Trigonal TiPd2O6 from first principles

TiPd2O6 was derived from ZrPd2O6 (P-31m) by replacing Zr by Ti.

HSE06: hybrid DFT (VASP), gave the structure
r2SCAN: meta-GGA DFT (VASP), relaxed for itself
RPA@r2SCAN: random-phase approximation (VASP), at the HSE06 geometry
MACE-MPA-0+D3(BJ): machine-learned potential, relaxed for itself

Computing times, on virtual CPUs of a shared Intel Xeon server
Method | k-points | One run
HSE06 (VASP) | 3×3×3 | 7.7 min on 4 CPUs
r2SCAN (VASP) | 5×5×5 | 92 s on 1 CPU
MS2 (VASP) | 5×5×5 | 2.3 min on 1 CPU
mBEEF (VASP) | 5×5×5 | 4.2 min on 1 CPU
r2SCAN0 (VASP) | 3×3×3 | 5.9 min on 4 CPUs
RPA@r2SCAN (VASP) | n/a | 55 min on 16 CPUs
MACE-MPA-0+D3(BJ) | n/a | under 1 s on 1 CPU
One run is the wall time to compute the 9-atom cell from scratch, at fixed geometry with those k-points, plus any analysis of its bands, orbitals and charges, which differs between methods. Semilocal runs correct the energies, forces and stresses of HSE06 (VASP) for a coarse k-mesh, and a single run's time leaves them out. The RPA's time for a cell covers about twenty starts of its program, on the primitive cell and several k-meshes, which count as one run.

The RPA's numerical error is about 5 meV per atom in a crystal with a clear gap and 15 in one without, or at times three times that, so it doesn't resolve smaller differences. The HSE06 k-mesh is coarse, which can put its gap about 0.1 eV off.

The crystal is trigonal (P-31m). Its primitive cell in extended XYZ format, in Å:
9
Lattice="4.99 0 0 -2.495 4.3215 0 0 0 4.2549" pbc="T T T"
O 1.659 0 1.054
O 3.331 0 3.201
O -0.83 1.437 1.054
O -1.665 2.885 3.201
O 1.665 2.885 1.054
O 0.83 1.437 3.201
Ti 0 0 2.127
Pd 0 2.881 0
Pd 2.495 1.44 0

Ti has 6 O at 1.98 Å; Pd has 6 O at 1.97 Å.

At 0 K, PBEsol in the program VASP finds no imaginary vibration at the zone centre.

Property | HSE06 | r2SCAN | RPA@r2SCAN | MACE-MPA-0+D3(BJ)
Band gap (eV) | 2.19 | 1.00 | n/a | n/a
Formation energy (eV/atom) | −1.190 | −1.380 | −1.238 | −1.321
Volume per atom (Å³) | 10.19 | 10.38 | n/a | 10.56
Bulk modulus (GPa) | 241 | 228 | n/a | 198
Harmonic-mean electron mass (m_e) | n/a | 0.665 | n/a | n/a
Shear modulus (GPa) | 122 | 112 | n/a | 86

In HSE06 the gap is indirect; the conduction edge is mainly Ti d, Pd d and O p. r2SCAN0 typically makes a semiconductor's gap 0.7 eV too wide. The hybrid r2SCAN0 in the program VASP disagrees on the band gap, giving 3.19 eV.